Relaxed structures: LuVO4

A uniaxial stress strained LuVO4 along [001]. Positive strain is tensile. The atoms and the rest of the lattice relaxed, so that the only stress is the imposed one.

LuVO4 (I41/amd), relaxed in r2SCAN+D3(BJ)-ATM+SOC:
{"group": "I4_1/amd", "origin": 2, "cell": {"a": 6.998, "c": 6.205}, "sites": [["Lu", "4b", 0, 0.25, 0.375], ["O", "16h", 0, 0.0628, 0.6994], ["V", "4a", 0, 0.25, 0.875]]}

LuVO4 (I41/amd), -1.2% uniaxial strain along [001], relaxed in r2SCAN:
{"group": "I4_1/amd", "origin": 2, "cell": {"a": 7.04, "c": 6.14}, "sites": [["Lu", "4b", 0, 0.25, 0.375], ["O", "16h", 0, 0.0632, 0.6989], ["V", "4a", 0, 0.25, 0.875]]}

LuVO4 (I41/amd), -1.2% uniaxial strain along [001], relaxed in PBEsol:
{"group": "I4_1/amd", "origin": 2, "cell": {"a": 7.031, "c": 6.102}, "sites": [["Lu", "4b", 0, 0.25, 0.375], ["O", "16h", 0, 0.0627, 0.698], ["V", "4a", 0, 0.25, 0.875]]}

LuVO4 (I41/amd), -1.2% uniaxial strain along [001], relaxed in r2SCAN+D3(BJ)-ATM+SOC:
{"group": "I4_1/amd", "origin": 2, "cell": {"a": 7.022, "c": 6.13}, "sites": [["Lu", "4b", 0, 0.25, 0.375], ["O", "16h", 0, 0.0628, 0.6987], ["V", "4a", 0, 0.25, 0.875]]}

LuVO4 (I41/amd), +1.2% uniaxial strain along [001], relaxed in r2SCAN:
{"group": "I4_1/amd", "origin": 2, "cell": {"a": 6.992, "c": 6.29}, "sites": [["Lu", "4b", 0, 0.25, 0.375], ["O", "16h", 0, 0.0629, 0.7004], ["V", "4a", 0, 0.25, 0.875]]}

LuVO4 (I41/amd), +1.2% uniaxial strain along [001], relaxed in PBEsol:
{"group": "I4_1/amd", "origin": 2, "cell": {"a": 6.983, "c": 6.25}, "sites": [["Lu", "4b", 0, 0.25, 0.375], ["O", "16h", 0, 0.0625, 0.6996], ["V", "4a", 0, 0.25, 0.875]]}

LuVO4 (I41/amd), +1.2% uniaxial strain along [001], relaxed in r2SCAN+D3(BJ)-ATM+SOC:
{"group": "I4_1/amd", "origin": 2, "cell": {"a": 6.974, "c": 6.279}, "sites": [["Lu", "4b", 0, 0.25, 0.375], ["O", "16h", 0, 0.0626, 0.7003], ["V", "4a", 0, 0.25, 0.875]]}

LuVO4 (I41/amd), +2.4% uniaxial strain along [001], relaxed in r2SCAN:
{"group": "I4_1/amd", "origin": 2, "cell": {"a": 6.968, "c": 6.364}, "sites": [["Lu", "4b", 0, 0.25, 0.375], ["O", "16h", 0, 0.0627, 0.7014], ["V", "4a", 0, 0.25, 0.875]]}

LuVO4 (I41/amd), +2.4% uniaxial strain along [001], relaxed in PBEsol:
{"group": "I4_1/amd", "origin": 2, "cell": {"a": 6.959, "c": 6.324}, "sites": [["Lu", "4b", 0, 0.25, 0.375], ["O", "16h", 0, 0.0622, 0.7006], ["V", "4a", 0, 0.25, 0.875]]}

LuVO4 (I41/amd), +2.4% uniaxial strain along [001], relaxed in r2SCAN+D3(BJ)-ATM+SOC:
{"group": "I4_1/amd", "origin": 2, "cell": {"a": 6.951, "c": 6.354}, "sites": [["Lu", "4b", 0, 0.25, 0.375], ["O", "16h", 0, 0.0624, 0.7013], ["V", "4a", 0, 0.25, 0.875]]}

LuVO4 (I41/amd), +2.4% uniaxial strain along [001], other dimensions held, relaxed in r2SCAN:
{"group": "I4_1/amd", "origin": 2, "cell": {"a": 7.016, "c": 6.364}, "sites": [["Lu", "4b", 0, 0.25, 0.375], ["O", "16h", 0, 0.0633, 0.7014], ["V", "4a", 0, 0.25, 0.875]]}

LuVO4 (I41/amd), +2.4% uniaxial strain along [001], other dimensions held, relaxed in PBEsol:
{"group": "I4_1/amd", "origin": 2, "cell": {"a": 7.007, "c": 6.324}, "sites": [["Lu", "4b", 0, 0.25, 0.375], ["O", "16h", 0, 0.0629, 0.7006], ["V", "4a", 0, 0.25, 0.875]]}

LuVO4 (I41/amd), +2.4% uniaxial strain along [001], other dimensions held, relaxed in r2SCAN+D3(BJ)-ATM+SOC:
{"group": "I4_1/amd", "origin": 2, "cell": {"a": 6.998, "c": 6.354}, "sites": [["Lu", "4b", 0, 0.25, 0.375], ["O", "16h", 0, 0.063, 0.7013], ["V", "4a", 0, 0.25, 0.875]]}
